Relaxed structures: Ti4CuTe8

In Ti4CuTe8, a fraction x of the Ti atoms was replaced by Cr. Every composition used one cell of 13 atoms with 4 of these sites, and the atoms and the lattice relaxed.

Ti3CrCuTe8 (R3m), spin-polarized, relaxed in PBEsol:
{"group": "R3m", "cell": {"a": 7.687, "c": 19.186}, "sites": [["Cr", "3a", 0, 0, 0.3883], ["Cu", "3a", 0, 0, 0.9966], ["Te", "3a", 0, 0, 0.1263], ["Te", "3a", 0, 0, 0.6276], ["Te", "9b", 0.1766, 0.3532, 0.457], ["Te", "9b", 0.1806, 0.3613, 0.9602], ["Ti", "9b", 0.1775, 0.355, 0.2031]]}

Ti3CrCuTe8 (R3m), spin-polarized, relaxed in HSE06:
{"group": "R3m", "cell": {"a": 7.855, "c": 19.65}, "sites": [["Cr", "3a", 0, 0, 0.3822], ["Cu", "3a", 0, 0, 0.9972], ["Te", "3a", 0, 0, 0.1277], ["Te", "3a", 0, 0, 0.6236], ["Te", "9b", 0.1711, 0.3421, 0.4604], ["Te", "9b", 0.1796, 0.3592, 0.9583], ["Ti", "9b", 0.1749, 0.3498, 0.2044]]}

Ti2Cr2CuTe8 (Imm2), spin-polarized, relaxed in PBEsol:
{"group": "Imm2", "cell": {"a": 7.602, "b": 7.858, "c": 10.821}, "sites": [["Cr", "4d", 0, 0.238, 0.3874], ["Cu", "2a", 0, 0, 0.003], ["Te", "4c", 0.2298, 0.5, 0.3697], ["Te", "4c", 0.2469, 0.5, 0.8637], ["Te", "4d", 0, 0.259, 0.6334], ["Te", "4d", 0, 0.2598, 0.1365], ["Ti", "4c", 0.2301, 0, 0.6077]]}

Ti2Cr2CuTe8 (Imm2), spin-polarized, relaxed in HSE06:
{"group": "Imm2", "cell": {"a": 7.763, "b": 8.055, "c": 11.099}, "sites": [["Cr", "4d", 0, 0.2432, 0.3815], ["Cu", "2a", 0, 0, 0.0019], ["Te", "4c", 0.2316, 0.5, 0.3688], ["Te", "4c", 0.2485, 0, 0.3726], ["Te", "4d", 0, 0.2488, 0.6293], ["Te", "4d", 0, 0.2615, 0.1337], ["Ti", "4c", 0.2356, 0, 0.6131]]}

TiCr3CuTe8 (R3m), spin-polarized, relaxed in PBEsol:
{"group": "R3m", "cell": {"a": 7.761, "c": 18.337}, "sites": [["Cr", "9b", 0.1742, 0.3483, 0.2044], ["Cu", "3a", 0, 0, 0.9945], ["Te", "3a", 0, 0, 0.1312], ["Te", "3a", 0, 0, 0.6243], ["Te", "9b", 0.1752, 0.3504, 0.4597], ["Te", "9b", 0.1781, 0.3561, 0.955], ["Ti", "3a", 0, 0, 0.3927]]}

TiCr3CuTe8 (R3m), spin-polarized, relaxed in HSE06:
{"group": "R3m", "cell": {"a": 7.979, "c": 18.735}, "sites": [["Cr", "9b", 0.008, 0.504, 0.127], ["Cu", "3a", 0, 0, 0.004], ["Te", "3a", 0, 0, 0.3791], ["Te", "3a", 0, 0, 0.868], ["Te", "9b", 0.0016, 0.5008, 0.8738], ["Te", "9b", 0.0204, 0.5102, 0.3777], ["Ti", "3a", 0, 0, 0.6135]]}

Cr4CuTe8 (F-43m), spin-polarized, relaxed in PBEsol:
{"group": "F-43m", "cell": {"a": 10.803}, "sites": [["Cr", "16e", 0.1178, 0.1178, 0.3822], ["Cu", "4a", 0, 0, 0], ["Te", "16e", 0.1268, 0.1268, 0.6268], ["Te", "16e", 0.1331, 0.1331, 0.1331]]}

Cr4CuTe8 (F-43m), spin-polarized, relaxed in HSE06:
{"group": "F-43m", "cell": {"a": 11.118}, "sites": [["Cr", "16e", 0.1223, 0.1223, 0.3777], ["Cu", "4a", 0, 0, 0], ["Te", "16e", 0.121, 0.121, 0.621], ["Te", "16e", 0.1321, 0.1321, 0.1321]]}
